Computed properties of AgCu4Zn5 (P4/mmm)

The starting structure is a calculated one from the Alexandria database (agm003642623).

Structure relaxed by r2SCAN in our DFT code. Relaxed separately: PBEsol (our DFT code).

Computing times, on virtual CPUs of a shared Intel Xeon server
Method | k-points | One run
r2SCAN (our DFT code) | 10×10×2 | 1.7 min on 1 CPU
r2SCAN (VASP) | 10×10×2 | not given
PBEsol (our DFT code) | 10×10×2 | 68 s on 1 CPU
r2SCAN+D3(BJ)-ATM (our DFT code) | 10×10×2 | 47 s on 1 CPU
HSE06 (our DFT code) | 10×10×2 | 68 s on 6 CPUs
One run is the wall time to compute the 10-atom cell from scratch, at fixed geometry with those k-points, plus any analysis of its bands, orbitals and charges, which differs between methods.

The density of states is a broadened average over interpolated bands, and can be 20% or more from the value at the Fermi level itself.

{"space_group": "P4/mmm (No. 123)", "abc_angstrom": [2.864, 2.864, 15.913], "angles": [90, 90, 90], "sites": [["Cu", "2g", 0, 0, 0.2137], ["Cu", "2g", 0, 0, 0.4043], ["Zn", "1d", 0.5, 0.5, 0.5], ["Zn", "2h", 0.5, 0.5, 0.1183], ["Zn", "2h", 0.5, 0.5, 0.3089], ["Ag", "1a", 0, 0, 0]]}

At 0 K, PBEsol finds no imaginary vibration at the zone centre.

Formation energy (eV/atom): r2SCAN gives −0.091, PBEsol gives −0.094
Volume per atom (Å³): r2SCAN gives 13.05, PBEsol gives 12.87
Bulk modulus (GPa): PBEsol gives 130
Density of states at E_F (states/eV per atom): r2SCAN gives 0.25, PBEsol gives 0.26
Highest phonon at Γ (cm⁻¹): PBEsol gives 215

It has no band gap in r2SCAN. It has none in HSE06 either. The machine-learned potential SevenNet-l3i5 has no result, as it relaxes the parent to another structure.